Relaxed structures: Pt2NiZn

In Pt2NiZn, one Ni atom in 8 was replaced by Co, Cu or Ag. All runs used one cell of 32 atoms, in which the atoms and the lattice relaxed.

Co substituting for Ni in Pt2NiZn (P4/mmm), 1 in 8, spin-polarized, relaxed in r2SCAN:
{"group": "I4/mmm", "cell": {"a": 7.864, "c": 14.149}, "sites": [["Co", "2a", 0, 0, 0], ["Ni", "2b", 0, 0, 0.5], ["Ni", "4c", 0, 0.5, 0], ["Ni", "4d", 0, 0.5, 0.25], ["Ni", "4e", 0, 0, 0.2492], ["Pt", "16n", 0, 0.2497, 0.3742], ["Pt", "16n", 0, 0.251, 0.1245], ["Zn", "8f", 0.25, 0.25, 0.25], ["Zn", "8h", 0.2466, 0.2466, 0.5]]}

Co substituting for Ni in Pt2NiZn (P4/mmm), 1 in 8, spin-polarized, relaxed in PBEsol:
{"group": "I4/mmm", "cell": {"a": 7.774, "c": 14.145}, "sites": [["Co", "2a", 0, 0, 0], ["Ni", "2b", 0, 0, 0.5], ["Ni", "4c", 0, 0.5, 0], ["Ni", "4d", 0, 0.5, 0.25], ["Ni", "4e", 0, 0, 0.2504], ["Pt", "16n", 0, 0.2497, 0.1247], ["Pt", "16n", 0, 0.2502, 0.3748], ["Zn", "8f", 0.25, 0.25, 0.25], ["Zn", "8h", 0.249, 0.249, 0.5]]}

Cu substituting for Ni in Pt2NiZn (P4/mmm), 1 in 8, spin-polarized, relaxed in r2SCAN:
{"group": "I4/mmm", "cell": {"a": 7.857, "c": 14.152}, "sites": [["Cu", "2a", 0, 0, 0], ["Ni", "2b", 0, 0, 0.5], ["Ni", "4c", 0, 0.5, 0], ["Ni", "4d", 0, 0.5, 0.25], ["Ni", "4e", 0, 0, 0.2498], ["Pt", "16n", 0, 0.2498, 0.3748], ["Pt", "16n", 0, 0.2506, 0.1255], ["Zn", "8f", 0.25, 0.25, 0.25], ["Zn", "8h", 0.2494, 0.2494, 0.5]]}

Cu substituting for Ni in Pt2NiZn (P4/mmm), 1 in 8, spin-polarized, relaxed in PBEsol:
{"group": "I4/mmm", "cell": {"a": 7.791, "c": 14.116}, "sites": [["Cu", "2a", 0, 0, 0], ["Ni", "2b", 0, 0, 0.5], ["Ni", "4c", 0, 0.5, 0], ["Ni", "4d", 0, 0.5, 0.25], ["Ni", "4e", 0, 0, 0.2497], ["Pt", "16n", 0, 0.2499, 0.3749], ["Pt", "16n", 0, 0.2505, 0.1255], ["Zn", "8f", 0.25, 0.25, 0.25], ["Zn", "8h", 0.2492, 0.2492, 0.5]]}

Ag substituting for Ni in Pt2NiZn (P4/mmm), 1 in 8, spin-polarized, relaxed in r2SCAN:
{"group": "I4/mmm", "cell": {"a": 7.87, "c": 14.299}, "sites": [["Ag", "2a", 0, 0, 0], ["Ni", "2b", 0, 0, 0.5], ["Ni", "4c", 0, 0.5, 0], ["Ni", "4d", 0, 0.5, 0.25], ["Ni", "4e", 0, 0, 0.2505], ["Pt", "16n", 0, 0.2488, 0.3753], ["Pt", "16n", 0, 0.2549, 0.1295], ["Zn", "8f", 0.25, 0.25, 0.25], ["Zn", "8h", 0.2487, 0.2487, 0.5]]}

Ag substituting for Ni in Pt2NiZn (P4/mmm), 1 in 8, spin-polarized, relaxed in PBEsol:
{"group": "I4/mmm", "cell": {"a": 7.798, "c": 14.277}, "sites": [["Ag", "2a", 0, 0, 0], ["Ni", "2b", 0, 0, 0.5], ["Ni", "4c", 0, 0.5, 0], ["Ni", "4d", 0, 0.5, 0.25], ["Ni", "4e", 0, 0, 0.2505], ["Pt", "16n", 0, 0.249, 0.3753], ["Pt", "16n", 0, 0.2545, 0.1292], ["Zn", "8f", 0.25, 0.25, 0.25], ["Zn", "8h", 0.2487, 0.2487, 0.5]]}
